Relaxed structures: Ga6PAs2Sb3

One point defect at a time was put into Ga6PAs2Sb3: Sb-on-As antisite (site 1 of 2); H interstitial. The perfect cell has 36 atoms. Its lattice was held, and the atoms relaxed.

Ga6PAs2Sb3 (P3m1), relaxed in r2SCAN:
{"group": "P3m1", "cell": {"a": 4.154, "c": 20.347}, "sites": [["As", "1a", 0, 0, 0.1202], ["As", "1a", 0, 0, 0.634], ["Ga", "1a", 0, 0, 0.5138], ["Ga", "1a", 0, 0, 0.9997], ["Ga", "1b", "1/3", "2/3", 0.1577], ["Ga", "1b", "1/3", "2/3", 0.6719], ["Ga", "1c", "2/3", "1/3", 0.3363], ["Ga", "1c", "2/3", "1/3", 0.8219], ["P", "1b", "1/3", "2/3", 0.7882], ["Sb", "1b", "1/3", "2/3", 0.2883], ["Sb", "1c", "2/3", "1/3", 0.4657], ["Sb", "1c", "2/3", "1/3", 0.9522]]}

A neutral Sb-on-As antisite (site 1 of 2) in Ga6PAs2Sb3 (P3m1), 36-atom cell, relaxed in r2SCAN:
{"group": "P31m", "cell": {"a": 7.195, "c": 20.347}, "sites": [["As", "1a", 0, 0, 0.6342], ["As", "2b", "1/3", "2/3", 0.1205], ["As", "2b", "1/3", "2/3", 0.634], ["Ga", "1a", 0, 0, 0.5147], ["Ga", "1a", 0, 0, 0.9922], ["Ga", "2b", "1/3", "2/3", 0.5141], ["Ga", "2b", "1/3", "2/3", 0.9996], ["Ga", "3c", 0, 0.3331, 0.6715], ["Ga", "3c", 0, 0.3496, 0.1603], ["Ga", "3c", 0, 0.6646, 0.8202], ["Ga", "3c", 0, 0.6679, 0.3377], ["P", "3c", 0, 0.3323, 0.7874], ["Sb", "1a", 0, 0, 0.12], ["Sb", "3c", 0, 0.3357, 0.2901], ["Sb", "3c", 0, 0.663, 0.9502], ["Sb", "3c", 0, 0.6675, 0.4667]]}

A neutral Sb-on-As antisite (site 1 of 2) in Ga6PAs2Sb3 (P3m1), 36-atom cell, relaxed in PBEsol:
{"group": "P31m", "cell": {"a": 7.176, "c": 20.285}, "sites": [["As", "1a", 0, 0, 0.6349], ["As", "2b", "1/3", "2/3", 0.1204], ["As", "2b", "1/3", "2/3", 0.6347], ["Ga", "1a", 0, 0, 0.5155], ["Ga", "1a", 0, 0, 0.992], ["Ga", "2b", "1/3", "2/3", 0.5148], ["Ga", "2b", "1/3", "2/3", 0.9994], ["Ga", "3c", 0, 0.3331, 0.6714], ["Ga", "3c", 0, 0.3496, 0.1601], ["Ga", "3c", 0, 0.6646, 0.8196], ["Ga", "3c", 0, 0.668, 0.338], ["P", "3c", 0, 0.3322, 0.7876], ["Sb", "1a", 0, 0, 0.1199], ["Sb", "3c", 0, 0.3356, 0.2899], ["Sb", "3c", 0, 0.6628, 0.9497], ["Sb", "3c", 0, 0.6676, 0.4668]]}

A neutral H interstitial in Ga6PAs2Sb3 (P3m1), 36-atom cell, spin-polarized, relaxed in r2SCAN:
37
Lattice="0 7.1952 0 -6.2312 -3.5976 0 0 0 20.3475" pbc="T T T"
As 0 6.769 2.322
As -4.098 0.075 2.439
As -2.133 3.673 2.439
H 0 1.137 2.82
Ga -2.154 -1.214 3.269
Ga -4.077 2.384 3.269
Ga 0 2.838 3.341
Sb -2.064 -1.114 5.905
Sb -4.168 2.484 5.905
Sb 0 2.51 5.944
Ga -4.142 -2.307 6.872
Ga -2.089 1.29 6.872
Ga 0 4.897 6.926
Sb -4.156 -2.346 9.501
Sb -2.075 1.252 9.501
Sb 0 4.859 9.54
Ga -4.149 0.049 10.476
Ga 0 0.062 10.485
Ga -2.083 3.647 10.476
As -4.153 0.035 12.917
As 0 0.035 12.921
As -2.078 3.633 12.917
Ga -2.08 -1.165 13.672
Ga -4.151 2.433 13.672
Ga 0 2.427 13.664
P -2.078 -1.181 16.041
P -4.153 2.417 16.041
P 0 2.408 16.028
Ga -4.155 -2.379 16.707
Ga -2.076 1.219 16.707
Ga 0 4.798 16.67
Sb 0 4.762 19.312
Sb -4.151 -2.394 19.375
Sb -2.08 1.203 19.375
Ga -4.16 0.009 20.331
Ga -2.071 3.607 20.331
Ga 0 7.149 20.253

A neutral H interstitial in Ga6PAs2Sb3 (P3m1), 36-atom cell, spin-polarized, relaxed in PBEsol:
37
Lattice="0 7.1758 0 -6.2145 -3.5879 0 0 0 20.2852" pbc="T T T"
As 0 6.75 2.318
As -4.085 0.068 2.421
As -2.13 3.656 2.421
H 0 1.126 2.84
Ga -2.151 -1.22 3.262
Ga -4.064 2.368 3.262
Ga 0 2.856 3.337
Sb -2.054 -1.113 5.886
Sb -4.16 2.475 5.886
Sb 0 2.5 5.927
Ga -4.128 -2.302 6.852
Ga -2.087 1.286 6.852
Ga 0 4.88 6.911
Sb -4.145 -2.341 9.471
Sb -2.07 1.247 9.471
Sb 0 4.844 9.516
Ga -4.136 0.047 10.448
Ga -2.078 3.635 10.448
Ga 0 0.062 10.457
As -4.142 0.036 12.884
As 0 0.036 12.888
As -2.073 3.624 12.884
Ga -2.075 -1.161 13.632
Ga -4.14 2.427 13.632
Ga 0 2.422 13.623
P -2.073 -1.176 15.995
P -4.141 2.412 15.995
P 0 2.403 15.982
Ga -4.145 -2.372 16.647
Ga -2.07 1.216 16.647
Ga 0 4.788 16.611
Sb 0 4.757 19.246
Sb -4.139 -2.387 19.304
Sb -2.076 1.201 19.304
Ga 0 7.139 20.189
Ga -4.151 0.009 20.257
Ga -2.063 3.597 20.257
